Relaxed structures: Pb3S2Se

A uniaxial stress strained Pb3S2Se along [0001]. Positive strain is tensile. Indices refer to the conventional cell of the ordered crystal (P-3m1). On the cubic axes of the simpler crystal in which S and Se aren't told apart, [0001] is of the type <111>. The atoms and the rest of the lattice relaxed, so that the only stress is the imposed one.

Pb3S2Se (P-3m1), -0.75% uniaxial strain along [0001], relaxed in PBEsol (VASP):
{"group": "P-3m1", "cell": {"a": 4.232, "c": 10.256}, "sites": [["Pb", "1a", 0, 0, 0], ["Pb", "2d", "1/3", "2/3", 0.3246], ["S", "2d", "1/3", "2/3", 0.8375], ["Se", "1b", 0, 0, 0.5]]}

Pb3S2Se (P-3m1), -0.75% uniaxial strain along [0001], relaxed in PBE (GPAW):
{"group": "P-3m1", "cell": {"a": 4.302, "c": 10.433}, "sites": [["Pb", "1a", 0, 0, 0], ["Pb", "2d", "1/3", "2/3", 0.3248], ["S", "2d", "1/3", "2/3", 0.8374], ["Se", "1b", 0, 0, 0.5]]}

Pb3S2Se (P-3m1), +0.75% uniaxial strain along [0001], relaxed in PBEsol (VASP):
{"group": "P-3m1", "cell": {"a": 4.21, "c": 10.411}, "sites": [["Pb", "1a", 0, 0, 0], ["Pb", "2d", "1/3", "2/3", 0.3248], ["S", "2d", "1/3", "2/3", 0.8374], ["Se", "1b", 0, 0, 0.5]]}

Pb3S2Se (P-3m1), +0.75% uniaxial strain along [0001], relaxed in PBE (GPAW):
{"group": "P-3m1", "cell": {"a": 4.28, "c": 10.59}, "sites": [["Pb", "1a", 0, 0, 0], ["Pb", "2d", "1/3", "2/3", 0.325], ["S", "2d", "1/3", "2/3", 0.8373], ["Se", "1b", 0, 0, 0.5]]}

Pb3S2Se (P-3m1), +1.5% uniaxial strain along [0001], relaxed in PBEsol (VASP):
{"group": "P-3m1", "cell": {"a": 4.199, "c": 10.489}, "sites": [["Pb", "1a", 0, 0, 0], ["Pb", "2d", "1/3", "2/3", 0.3248], ["S", "2d", "1/3", "2/3", 0.8374], ["Se", "1b", 0, 0, 0.5]]}

Pb3S2Se (P-3m1), +1.5% uniaxial strain along [0001], relaxed in PBE (GPAW):
{"group": "P-3m1", "cell": {"a": 4.27, "c": 10.669}, "sites": [["Pb", "1a", 0, 0, 0], ["Pb", "2d", "1/3", "2/3", 0.325], ["S", "2d", "1/3", "2/3", 0.8373], ["Se", "1b", 0, 0, 0.5]]}

Pb3S2Se (P-3m1), +1.5% uniaxial strain along [0001], relaxed in r2SCAN (VASP):
{"group": "P-3m1", "cell": {"a": 4.251, "c": 10.62}, "sites": [["Pb", "1a", 0, 0, 0], ["Pb", "2d", "1/3", "2/3", 0.3252], ["S", "2d", "1/3", "2/3", 0.8372], ["Se", "1b", 0, 0, 0.5]]}

Pb3S2Se (P-3m1), +1.5% uniaxial strain along [0001], other dimensions held, relaxed in PBEsol (VASP):
{"group": "P-3m1", "cell": {"a": 4.221, "c": 10.489}, "sites": [["Pb", "1a", 0, 0, 0], ["Pb", "2d", "1/3", "2/3", 0.3248], ["S", "2d", "1/3", "2/3", 0.8374], ["Se", "1b", 0, 0, 0.5]]}

Pb3S2Se (P-3m1), +1.5% uniaxial strain along [0001], other dimensions held, relaxed in PBE (GPAW):
{"group": "P-3m1", "cell": {"a": 4.291, "c": 10.669}, "sites": [["Pb", "1a", 0, 0, 0], ["Pb", "2d", "1/3", "2/3", 0.325], ["S", "2d", "1/3", "2/3", 0.8373], ["Se", "1b", 0, 0, 0.5]]}
